Relaxed structures: MgPb3S2Se2

In MgPb3S2Se2, every Pb atom was replaced by Cd or Hg. Each began in the structure of MgPb3S2Se2, and the atoms and the lattice relaxed within its symmetry.

MgPb3S2Se2 (R3m), relaxed in r2SCAN (VASP):
{"group": "R3m", "cell": {"a": 4.149, "c": 41.455}, "sites": [["Mg", "3a", 0, 0, 0.5035], ["Pb", "3a", 0, 0, 0.2462], ["Pb", "3a", 0, 0, 0.7548], ["Pb", "3a", 0, 0, 0.9975], ["S", "3a", 0, 0, 0.6209], ["S", "3a", 0, 0, 0.868], ["Se", "3a", 0, 0, 0.1338], ["Se", "3a", 0, 0, 0.3754]]}

MgCd3S2Se2 (R3m), relaxed in r2SCAN (VASP):
{"group": "R3m", "cell": {"a": 3.901, "c": 38.28}, "sites": [["Cd", "3a", 0, 0, 0.003], ["Cd", "3a", 0, 0, 0.2483], ["Cd", "3a", 0, 0, 0.7513], ["Mg", "3a", 0, 0, 0.4966], ["S", "3a", 0, 0, 0.1264], ["S", "3a", 0, 0, 0.3776], ["Se", "3a", 0, 0, 0.6259], ["Se", "3a", 0, 0, 0.8709]]}

MgCd3S2Se2 (R3m), relaxed in PBEsol (VASP):
{"group": "R3m", "cell": {"a": 3.871, "c": 37.954}, "sites": [["Cd", "3a", 0, 0, 0.2488], ["Cd", "3a", 0, 0, 0.7516], ["Cd", "3a", 0, 0, 0.9968], ["Mg", "3a", 0, 0, 0.5036], ["S", "3a", 0, 0, 0.6224], ["S", "3a", 0, 0, 0.874], ["Se", "3a", 0, 0, 0.1288], ["Se", "3a", 0, 0, 0.3739]]}

MgHg3S2Se2 (R3m), unstable to distortion according to a learned potential, relaxed in r2SCAN (VASP):
{"group": "R3m", "cell": {"a": 3.931, "c": 38.955}, "sites": [["Hg", "3a", 0, 0, 0.0031], ["Hg", "3a", 0, 0, 0.2479], ["Hg", "3a", 0, 0, 0.751], ["Mg", "3a", 0, 0, 0.4954], ["S", "3a", 0, 0, 0.1283], ["S", "3a", 0, 0, 0.3782], ["Se", "3a", 0, 0, 0.6257], ["Se", "3a", 0, 0, 0.8703]]}

MgHg3S2Se2 (R3m), unstable to distortion according to a learned potential, relaxed in PBEsol (VASP):
{"group": "R3m", "cell": {"a": 3.896, "c": 38.542}, "sites": [["Hg", "3a", 0, 0, 0.249], ["Hg", "3a", 0, 0, 0.7517], ["Hg", "3a", 0, 0, 0.9966], ["Mg", "3a", 0, 0, 0.5048], ["S", "3a", 0, 0, 0.622], ["S", "3a", 0, 0, 0.8724], ["Se", "3a", 0, 0, 0.1293], ["Se", "3a", 0, 0, 0.3742]]}

MgHg3S2Se2 (R3m), held on the lattice of MgPb3S2Se2, relaxed in r2SCAN (VASP):
{"group": "R3m", "cell": {"a": 4.149, "c": 41.455}, "sites": [["Hg", "3a", 0, 0, 0.2394], ["Hg", "3a", 0, 0, 0.739], ["Hg", "3a", 0, 0, 0.9927], ["Mg", "3a", 0, 0, 0.4809], ["S", "3a", 0, 0, 0.1378], ["S", "3a", 0, 0, 0.3901], ["Se", "3a", 0, 0, 0.6367], ["Se", "3a", 0, 0, 0.8834]]}

MgHg3S2Se2 (R3m), held on the lattice of MgPb3S2Se2, relaxed in PBEsol (VASP):
{"group": "R3m", "cell": {"a": 4.115, "c": 40.885}, "sites": [["Hg", "3a", 0, 0, 0.2423], ["Hg", "3a", 0, 0, 0.7402], ["Hg", "3a", 0, 0, 0.9938], ["Mg", "3a", 0, 0, 0.4845], ["S", "3a", 0, 0, 0.1361], ["S", "3a", 0, 0, 0.3873], ["Se", "3a", 0, 0, 0.6337], ["Se", "3a", 0, 0, 0.8821]]}
